Relaxed structures: ZrAg2In

In ZrAg2In, every Zr atom was replaced by Ti or Ta. Each began in the structure of ZrAg2In, and the atoms and the lattice relaxed within its symmetry.

ZrAg2In (P4mm), relaxed in PBEsol (our DFT code):
{"group": "P4mm", "cell": {"a": 3.18, "c": 7.524}, "sites": [["Ag", "1a", 0, 0, 0.0011], ["Ag", "1b", 0.5, 0.5, 0.2288], ["In", "1b", 0.5, 0.5, 0.7579], ["Zr", "1a", 0, 0, 0.4821]]}

ZrAg2In (P4mm), relaxed in LDA (Quantum ESPRESSO):
{"group": "P4mm", "cell": {"a": 3.152, "c": 7.402}, "sites": [["Ag", "1a", 0, 0, 0.0006], ["Ag", "1b", 0.5, 0.5, 0.2281], ["In", "1b", 0.5, 0.5, 0.7595], ["Zr", "1a", 0, 0, 0.4817]]}

ZrAg2In (P4mm), relaxed in MS1 (VASP):
{"group": "P4mm", "cell": {"a": 3.208, "c": 7.555}, "sites": [["Ag", "1a", 0, 0, 0.9999], ["Ag", "1b", 0.5, 0.5, 0.2287], ["In", "1b", 0.5, 0.5, 0.7591], ["Zr", "1a", 0, 0, 0.4822]]}

ZrAg2In (P4mm), relaxed in SCAN (VASP):
{"group": "P4mm", "cell": {"a": 3.202, "c": 7.573}, "sites": [["Ag", "1a", 0, 0, 0.0017], ["Ag", "1b", 0.5, 0.5, 0.2291], ["In", "1b", 0.5, 0.5, 0.7571], ["Zr", "1a", 0, 0, 0.482]]}

ZrAg2In (P4mm), relaxed in HSE06 (our DFT code):
{"group": "P4mm", "cell": {"a": 3.166, "c": 7.932}, "sites": [["Ag", "1a", 0, 0, 0.9993], ["Ag", "1b", 0.5, 0.5, 0.2318], ["In", "1b", 0.5, 0.5, 0.7534], ["Zr", "1a", 0, 0, 0.4854]]}

TiAg2In (P4mm), relaxed in PBEsol (our DFT code):
{"group": "P4mm", "cell": {"a": 2.985, "c": 7.921}, "sites": [["Ag", "1a", 0, 0, 0.0006], ["Ag", "1b", 0.5, 0.5, 0.2459], ["In", "1b", 0.5, 0.5, 0.7399], ["Ti", "1a", 0, 0, 0.4835]]}

TiAg2In (P4mm), relaxed in LDA (Quantum ESPRESSO):
{"group": "P4mm", "cell": {"a": 2.95, "c": 7.815}, "sites": [["Ag", "1a", 0, 0, 0.0003], ["Ag", "1b", 0.5, 0.5, 0.2458], ["In", "1b", 0.5, 0.5, 0.7406], ["Ti", "1a", 0, 0, 0.4832]]}

TiAg2In (P4mm), relaxed in MS1 (VASP):
{"group": "P4mm", "cell": {"a": 3.013, "c": 7.949}, "sites": [["Ag", "1a", 0, 0, 0.9989], ["Ag", "1b", 0.5, 0.5, 0.2453], ["In", "1b", 0.5, 0.5, 0.7418], ["Ti", "1a", 0, 0, 0.4839]]}

TiAg2In (P4mm), relaxed in SCAN (VASP):
{"group": "P4mm", "cell": {"a": 2.989, "c": 8.021}, "sites": [["Ag", "1a", 0, 0, 0.9994], ["Ag", "1b", 0.5, 0.5, 0.2463], ["In", "1b", 0.5, 0.5, 0.7389], ["Ti", "1a", 0, 0, 0.4854]]}

TiAg2In (P4mm), relaxed in HSE06 (our DFT code):
{"group": "P4mm", "cell": {"a": 3.004, "c": 8.156}, "sites": [["Ag", "1a", 0, 0, 0.9987], ["Ag", "1b", 0.5, 0.5, 0.2474], ["In", "1b", 0.5, 0.5, 0.7367], ["Ti", "1a", 0, 0, 0.4871]]}

TaAg2In (P4mm), relaxed in PBEsol (our DFT code):
{"group": "P4mm", "cell": {"a": 2.949, "c": 8.183}, "sites": [["Ag", "1a", 0, 0, 0.001], ["Ag", "1b", 0.5, 0.5, 0.2416], ["In", "1b", 0.5, 0.5, 0.7448], ["Ta", "1a", 0, 0, 0.4825]]}

TaAg2In (P4mm), relaxed in LDA (Quantum ESPRESSO):
{"group": "P4mm", "cell": {"a": 2.923, "c": 8.065}, "sites": [["Ag", "1a", 0, 0, 0.0006], ["Ag", "1b", 0.5, 0.5, 0.2408], ["In", "1b", 0.5, 0.5, 0.746], ["Ta", "1a", 0, 0, 0.4824]]}

TaAg2In (P4mm), relaxed in MS1 (VASP):
{"group": "P4mm", "cell": {"a": 2.955, "c": 8.226}, "sites": [["Ag", "1a", 0, 0, 0.0002], ["Ag", "1b", 0.5, 0.5, 0.2431], ["In", "1b", 0.5, 0.5, 0.7441], ["Ta", "1a", 0, 0, 0.4825]]}

TaAg2In (P4mm), relaxed in SCAN (VASP):
{"group": "P4mm", "cell": {"a": 2.94, "c": 8.296}, "sites": [["Ag", "1a", 0, 0, 0.0006], ["Ag", "1b", 0.5, 0.5, 0.2425], ["In", "1b", 0.5, 0.5, 0.7437], ["Ta", "1a", 0, 0, 0.4831]]}

TaAg2In (P4mm), relaxed in HSE06 (our DFT code):
{"group": "P4mm", "cell": {"a": 2.966, "c": 8.382}, "sites": [["Ag", "1a", 0, 0, 0.0004], ["Ag", "1b", 0.5, 0.5, 0.2431], ["In", "1b", 0.5, 0.5, 0.7423], ["Ta", "1a", 0, 0, 0.484]]}

TaAg2In (P4mm), held on the lattice of ZrAg2In, relaxed in r2SCAN (our DFT code):
{"group": "P4mm", "cell": {"a": 3.193, "c": 7.714}, "sites": [["Ag", "1a", 0, 0, 0.0053], ["Ag", "1b", 0.5, 0.5, 0.2406], ["In", "1b", 0.5, 0.5, 0.7454], ["Ta", "1a", 0, 0, 0.4786]]}

TaAg2In (P4mm), held on the lattice of ZrAg2In, relaxed in PBEsol (our DFT code):
{"group": "P4mm", "cell": {"a": 3.18, "c": 7.524}, "sites": [["Ag", "1a", 0, 0, 0.0048], ["Ag", "1b", 0.5, 0.5, 0.24], ["In", "1b", 0.5, 0.5, 0.7474], ["Ta", "1a", 0, 0, 0.4777]]}

TaAg2In (P4mm), held on the lattice of ZrAg2In, relaxed in LDA (Quantum ESPRESSO):
{"group": "P4mm", "cell": {"a": 3.152, "c": 7.402}, "sites": [["Ag", "1a", 0, 0, 0.0041], ["Ag", "1b", 0.5, 0.5, 0.239], ["In", "1b", 0.5, 0.5, 0.7491], ["Ta", "1a", 0, 0, 0.4777]]}

TaAg2In (P4mm), held on the lattice of ZrAg2In, relaxed in MS1 (VASP):
{"group": "P4mm", "cell": {"a": 3.208, "c": 7.555}, "sites": [["Ag", "1a", 0, 0, 0.0046], ["Ag", "1b", 0.5, 0.5, 0.2422], ["In", "1b", 0.5, 0.5, 0.746], ["Ta", "1a", 0, 0, 0.4771]]}

TaAg2In (P4mm), held on the lattice of ZrAg2In, relaxed in SCAN (VASP):
{"group": "P4mm", "cell": {"a": 3.203, "c": 7.566}, "sites": [["Ag", "1a", 0, 0, 0.0055], ["Ag", "1b", 0.5, 0.5, 0.2414], ["In", "1b", 0.5, 0.5, 0.7451], ["Ta", "1a", 0, 0, 0.4778]]}

TaAg2In (P4mm), held on the lattice of ZrAg2In, relaxed in HSE06 (our DFT code):
{"group": "P4mm", "cell": {"a": 3.165, "c": 7.937}, "sites": [["Ag", "1a", 0, 0, 0.0036], ["Ag", "1b", 0.5, 0.5, 0.2426], ["In", "1b", 0.5, 0.5, 0.743], ["Ta", "1a", 0, 0, 0.4807]]}
